Relaxed structures: SnO2

Shear strain was applied to SnO2 between [110] and [001]. The strain is the decrease of the right angle between them, in hundredths of a radian. Only the atoms relaxed in the strained cells.

SnO2 (Fd-3m), +1.5% shear strain between [110] and [001], relaxed in r2SCAN (VASP):
{"group": "C2/m", "cell": {"a": 10.877, "b": 6.324, "c": 6.325, "beta": 124.69}, "sites": [["O", "4i", 0.2333, 0, 0.7001], ["O", "4i", 0.234, 0, 0.2663], ["O", "8j", 0.0163, 0.2173, 0.2667], ["Sn", "2a", 0, 0, 0], ["Sn", "2c", 0, 0, 0.5], ["Sn", "4f", 0.25, 0.25, 0.5]]}

SnO2 (Fd-3m), +1.5% shear strain between [110] and [001], relaxed in PBEsol (VASP):
{"group": "C2/m", "cell": {"a": 10.884, "b": 6.328, "c": 6.329, "beta": 124.69}, "sites": [["O", "4i", 0.2341, 0, 0.7026], ["O", "4i", 0.2348, 0, 0.2655], ["O", "8j", 0.0155, 0.2189, 0.2659], ["Sn", "2a", 0, 0, 0], ["Sn", "2c", 0, 0, 0.5], ["Sn", "4f", 0.25, 0.25, 0.5]]}

SnO2 (Fd-3m), +3% shear strain between [110] and [001], relaxed in r2SCAN (VASP):
{"group": "C2/m", "cell": {"a": 10.799, "b": 6.324, "c": 6.325, "beta": 124.11}, "sites": [["O", "4i", 0.233, 0, 0.6994], ["O", "4i", 0.2345, 0, 0.2663], ["O", "8j", 0.0163, 0.2173, 0.267], ["Sn", "2a", 0, 0, 0], ["Sn", "2c", 0, 0, 0.5], ["Sn", "4f", 0.25, 0.25, 0.5]]}

SnO2 (Fd-3m), +3% shear strain between [110] and [001], relaxed in PBEsol (VASP):
{"group": "C2/m", "cell": {"a": 10.806, "b": 6.328, "c": 6.329, "beta": 124.11}, "sites": [["O", "4i", 0.2338, 0, 0.7019], ["O", "4i", 0.2352, 0, 0.2655], ["O", "8j", 0.0155, 0.2189, 0.2662], ["Sn", "2a", 0, 0, 0], ["Sn", "2c", 0, 0, 0.5], ["Sn", "4f", 0.25, 0.25, 0.5]]}

SnO2 (Fd-3m), +4.5% shear strain between [110] and [001], relaxed in r2SCAN (VASP):
{"group": "C2/m", "cell": {"a": 10.722, "b": 6.324, "c": 6.326, "beta": 123.54}, "sites": [["O", "4i", 0.2327, 0, 0.6986], ["O", "4i", 0.2349, 0, 0.2663], ["O", "8j", 0.0163, 0.2173, 0.2672], ["Sn", "2a", 0, 0, 0], ["Sn", "2c", 0, 0, 0.5], ["Sn", "4f", 0.25, 0.25, 0.5]]}

SnO2 (Fd-3m), +4.5% shear strain between [110] and [001], relaxed in PBEsol (VASP):
{"group": "C2/m", "cell": {"a": 10.729, "b": 6.328, "c": 6.33, "beta": 123.54}, "sites": [["O", "4i", 0.2335, 0, 0.7012], ["O", "4i", 0.2357, 0, 0.2656], ["O", "8j", 0.0155, 0.2189, 0.2665], ["Sn", "2a", 0, 0, 0], ["Sn", "2c", 0, 0, 0.5], ["Sn", "4f", 0.25, 0.25, 0.5]]}
